Relaxed structures: SnO

The amount of N in strained SnO was varied, by putting it in place of one O atom in cells of 32, 16 and 8 atoms. In each cell the atoms and the lattice normal to the strained plane relaxed.

SnO (P4/nmm), under +1.2% of biaxial strain in the (001) plane, relaxed in PBE+D3(BJ):
{"group": "P4/nmm", "origin": 2, "cell": {"a": 3.883, "c": 4.719}, "sites": [["O", "2a", 0.25, 0.75, 0], ["Sn", "2c", 0.25, 0.25, 0.2421]]}

N substituting for O in SnO (P4/nmm), under +1.2% of biaxial strain in the (001) plane, 6.25% N, relaxed in PBE+D3(BJ):
{"group": "I-42m", "cell": {"a": 10.983, "c": 9.402}, "sites": [["N", "2b", 0, 0, 0.5], ["O", "2a", 0, 0, 0], ["O", "4c", 0, 0.5, 0], ["O", "8f", 0, 0.2504, 0], ["O", "8g", 0, 0.2546, 0.5], ["O", "8i", 0.2495, 0.2495, 0.4981], ["Sn", "8i", 0.1209, 0.1209, 0.6198], ["Sn", "8i", 0.126, 0.126, 0.1204], ["Sn", "16j", 0.1246, 0.3748, 0.3783]]}

N substituting for O in SnO (P4/nmm), under +1.2% of biaxial strain in the (001) plane, 12.5% N, relaxed in PBE+D3(BJ):
{"group": "I-4m2", "cell": {"a": 7.766, "c": 9.365}, "sites": [["N", "2b", 0, 0, 0.5], ["O", "2a", 0, 0, 0], ["O", "4f", 0, 0.5, 0.0037], ["O", "8g", 0.2453, 0.2453, 0], ["Sn", "8i", 0, 0.2446, 0.6191], ["Sn", "8i", 0, 0.2489, 0.1215]]}

N substituting for O in SnO (P4/nmm), under +1.2% of biaxial strain in the (001) plane, 25% N, relaxed in PBE+D3(BJ):
{"group": "I-42m", "cell": {"a": 5.491, "c": 9.298}, "sites": [["N", "2b", 0, 0, 0.5], ["O", "2a", 0, 0, 0], ["O", "4c", 0, 0.5, 0], ["Sn", "8i", 0.2432, 0.2432, 0.6186]]}
